Trigonal RbKCl2F12 from first principles

This crystal was derived from KClF6 (R-3) by replacing 50% of the K by Rb in an ordered pattern.

The geometry is from r2SCAN (VASP, 520 eV cutoff) under symmetry constraints. Values from the hybrid HSE06 (VASP), PBEsol (Quantum ESPRESSO) and the machine-learned potential PET-MAD-S 1.6 follow a separate relaxation.

Computing times, on virtual CPUs of a shared Intel Xeon server
Method | k-points | One run
r2SCAN (VASP) | 5×5×5 | not given
r2SCAN (GPAW) | 5×5×5 | 7 min on 8 CPUs
PBEsol (Quantum ESPRESSO) | 5×5×5 | not given
SCAN (GPAW) | 5×5×5 | 9.5 min on 4 CPUs
mBEEF (VASP) | 5×5×5 | not given
HSE06 (VASP) | 3×3×3 | not given
DD-RSH-CAM (VASP) | 3×3×3 | not given
PET-MAD-S 1.6 | n/a | under 1 s on 1 CPU
One run is the wall time to compute the 16-atom cell from scratch, at fixed geometry with those k-points, plus any analysis of its bands, orbitals and charges, which differs between methods. One run of DD-RSH-CAM (VASP) leaves out the run for its permittivity. Semilocal runs correct the energies, forces and stresses of HSE06 (VASP) for a coarse k-mesh, and a single run's time leaves them out.

The HSE06 k-mesh is coarse, which can put its gap about 0.05 eV off.

{"space_group": "R-3 (No. 148, hexagonal axes)", "abc_angstrom": [7.435, 7.435, 14.468], "angles": [90, 90, 120], "sites": [["F", "18f", 0.1586, 0.2207, 0.1812], ["F", "18f", 0.2173, 0.0606, 0.3272], ["Cl", "6c", 0, 0, 0.2537], ["Rb", "3a", 0, 0, 0], ["K", "3b", 0, 0, 0.5]]}

Cl has 6 F at 1.79 to 1.80 Å.

At 0 K, PET-MAD-S 1.6 finds no imaginary vibration at the zone centre.

Property | Method and value
Band gap (eV) | r2SCAN gives 3.55, HSE06 gives 4.65, PBEsol gives 3.43
Formation energy (eV/atom) | r2SCAN gives −1.284, HSE06 gives −1.085, PBEsol gives −1.336, PET-MAD-S 1.6 gives −1.294
Volume per atom (Å³) | r2SCAN gives 14.43, HSE06 gives 15.67, PBEsol gives 15.19, PET-MAD-S 1.6 gives 14.49
Bulk modulus (GPa) | PET-MAD-S 1.6 gives 20
Harmonic-mean hole mass (m_e) | r2SCAN gives 5.76

In r2SCAN the gap is nearly direct in this ordered cell; the valence edge is mainly F p; the conduction edge is mainly Cl p and F p. The hybrid DD-RSH-CAM in the program VASP disagrees on the band gap, giving 6.88 eV.